Tetragonal KTcS4 from first principles

KTcS4 was modelled from KTcO4 (I41/a) by replacing O by S.

Method
r2SCAN: meta-GGA DFT (VASP), gave the structure
B3LYP: hybrid DFT (VASP), at the r2SCAN geometry
PBEsol: plane-wave DFT (VASP), relaxed for itself

Computing times, on virtual CPUs of a shared Intel Xeon server
Method | k-points | One run
r2SCAN (VASP) | 4×4×4 | 3 min on 2 CPUs
PBEsol (VASP) | 4×4×4 | 2.5 min on 1 CPU
LAK (VASP) | 4×4×4 | 6.9 min on 1 CPU
B3LYP (VASP) | 3×3×3 | 7 min on 6 CPUs
One run is the wall time to compute the 12-atom cell from scratch, at fixed geometry with those k-points, plus any analysis of its bands, orbitals and charges, which differs between methods.

The cell's proportions changed by 24% as it relaxed. A machine-learned potential finds that this structure, once disturbed, distorts and gains at least 22 meV per atom. The B3LYP k-mesh misses a band edge, which was reached by a step of 0.09 eV along the r2SCAN bands. The formation energy's elemental references include the S8 molecule.

Properties
Band gap (eV): r2SCAN gives 0.71, B3LYP gives 1.54, PBEsol gives 0.41
Formation energy (eV/atom): r2SCAN gives −0.592, PBEsol gives −0.432
Volume per atom (Å³): r2SCAN gives 28.90, PBEsol gives 27.32
Harmonic-mean electron mass (m_e): r2SCAN gives 1.160, PBEsol gives 0.688

In r2SCAN the gap is indirect; the valence edge is mainly S p; the conduction edge is mainly Tc d and S p. The machine-learned potential SevenNet-0 has no result, as it relaxes the crystal to another structure.

Stability
At 0 K, PBEsol finds it unstable, with imaginary vibration at the zone centre (down to 33i cm⁻¹).

Structure
The crystal is tetragonal (I41/a). Its primitive cell in fractional coordinates:
a, b, c = 6.4, 6.4, 9.602 Å; α, β, γ = 109.47°, 70.53°, 90°
S 0.1631 0.6717 0.8543
S 0.0783 0.7674 0.3543
S 0.5674 0.5869 0.3543
S 0.9826 0.1826 0.8543
S 0.7674 0.5674 0.6457
S 0.1826 0.1631 0.1457
S 0.6717 0.9826 0.1457
S 0.5869 0.0783 0.6457
K 0.5 0.5 0
K 0.25 0.25 0.5
Tc 0 0 0
Tc 0.75 0.75 0.5